Computed properties of CsRbAgBi (Ama2)

This crystal was derived from CsRbAgSb (P21/m) by replacing Sb by Bi, then relaxing it anew from a structure of space group Ama2.

We optimised the atoms and lattice with plane-wave HSE06 in VASP, keeping the symmetry. For comparison we relaxed it with r2SCAN (VASP) and the machine-learned potential PET-MAD-S 1.6.

Computing times, on virtual CPUs of a shared Intel Xeon server
Method | k-points | One run
HSE06 (VASP) | 2×2×2 | 6.5 min on 2 CPUs
r2SCAN (VASP) | 4×4×4 | 5.9 min on 1 CPU
MS0 (VASP) | 4×4×4 | 4 min on 2 CPUs
SCAN (VASP) | 4×4×4 | 2.4 min on 4 CPUs
DD-r2SCANH (VASP) | 2×2×2 | 2.6 min on 4 CPUs
PET-MAD-S 1.6 | n/a | under 1 s on 1 CPU
One run is the wall time to compute the 8-atom cell from scratch, at fixed geometry with those k-points, plus any analysis of its bands, orbitals and charges, which differs between methods. One run of DD-r2SCANH (VASP) leaves out the run for its permittivity. Semilocal runs correct the energies, forces and stresses of HSE06 (VASP) for a coarse k-mesh, and a single run's time leaves them out.

Spin-orbit coupling is left out of the properties listed below, though the crystal holds Bi. The HSE06 k-mesh is coarse, which can put its gap about 0.1 eV off.

The crystal is orthorhombic (Ama2). Its primitive cell in extended XYZ format, in Å:
8
Lattice="6.8828 0 0 0 4.3392 5.7765 0 -4.3392 5.7765" pbc="T T T"
Rb 1.721 -1.353 7.656
Rb 5.162 1.353 7.656
Ag 0 0 3.772
Ag 3.441 0 3.772
Bi 1.721 -2.197 3.854
Bi 5.162 2.197 3.854
Cs 1.721 2.994 5.783
Cs 5.162 -2.994 5.783

Property | Method and value
Band gap (eV) | HSE06 gives 1.23, r2SCAN gives 1.11
Formation energy (eV/atom) | HSE06 gives −0.380, r2SCAN gives −0.416, PET-MAD-S 1.6 gives −0.416
Volume per atom (Å³) | HSE06 gives 43.13, r2SCAN gives 42.35, PET-MAD-S 1.6 gives 41.87
Bulk modulus (GPa) | HSE06 gives 13, r2SCAN gives 14, PET-MAD-S 1.6 gives 15

In HSE06 the gap is nearly direct; the valence edge is mainly Bi p; the conduction edge is mainly Bi s and Ag d. VdW-DF3-opt2 in the program Quantum ESPRESSO disagrees on the band gap, giving 0.64 eV. All-electron WC in the program FLEUR disagrees on the band gap, giving 0.69 eV.

At 0 K, PBEsol in the program VASP finds a vibration that is very soft or unstable, though PBEsol in the program GPAW finds no imaginary vibration at the zone centre. In HSE06 another structure, of space group P21/m, lies 5 meV/atom lower.